Relaxed structures: Co3Au3Sn2

Biaxial strain was applied to Co3Au3Sn2 in the (0001) plane. Positive strain is tensile. The atoms and the rest of the lattice relaxed, so that the only stress is the imposed one.

Co3Au3Sn2 (P-6m2), -1.5% biaxial strain in the (0001) plane, spin-polarized, relaxed in PBEsol (VASP):
{"group": "P-6m2", "cell": {"a": 5.708, "c": 4.359}, "sites": [["Au", "3j", 0.5073, 0.0145, 0], ["Co", "3k", 0.3171, 0.1586, 0.5], ["Sn", "1a", 0, 0, 0], ["Sn", "1d", "1/3", "2/3", 0.5]]}

Co3Au3Sn2 (P-6m2), +1.5% biaxial strain in the (0001) plane, spin-polarized, relaxed in PBEsol (VASP):
{"group": "P-6m2", "cell": {"a": 5.882, "c": 4.219}, "sites": [["Au", "3j", 0.5101, 0.0202, 0], ["Co", "3k", 0.3108, 0.1554, 0.5], ["Sn", "1a", 0, 0, 0], ["Sn", "1d", "1/3", "2/3", 0.5]]}

Co3Au3Sn2 (P-6m2), +3% biaxial strain in the (0001) plane, spin-polarized, relaxed in PBEsol (VASP):
{"group": "P-6m2", "cell": {"a": 5.968, "c": 4.15}, "sites": [["Au", "3j", 0.5117, 0.0233, 0], ["Co", "3k", 0.3082, 0.1541, 0.5], ["Sn", "1a", 0, 0, 0], ["Sn", "1d", "1/3", "2/3", 0.5]]}

Co3Au3Sn2 (P-6m2), +3% biaxial strain in the (0001) plane, other dimensions held, spin-polarized, relaxed in PBEsol (VASP):
{"group": "P-6m2", "cell": {"a": 5.968, "c": 4.289}, "sites": [["Au", "3j", 0.5111, 0.0223, 0], ["Co", "3k", 0.2995, 0.1498, 0.5], ["Sn", "1a", 0, 0, 0], ["Sn", "1d", "1/3", "2/3", 0.5]]}
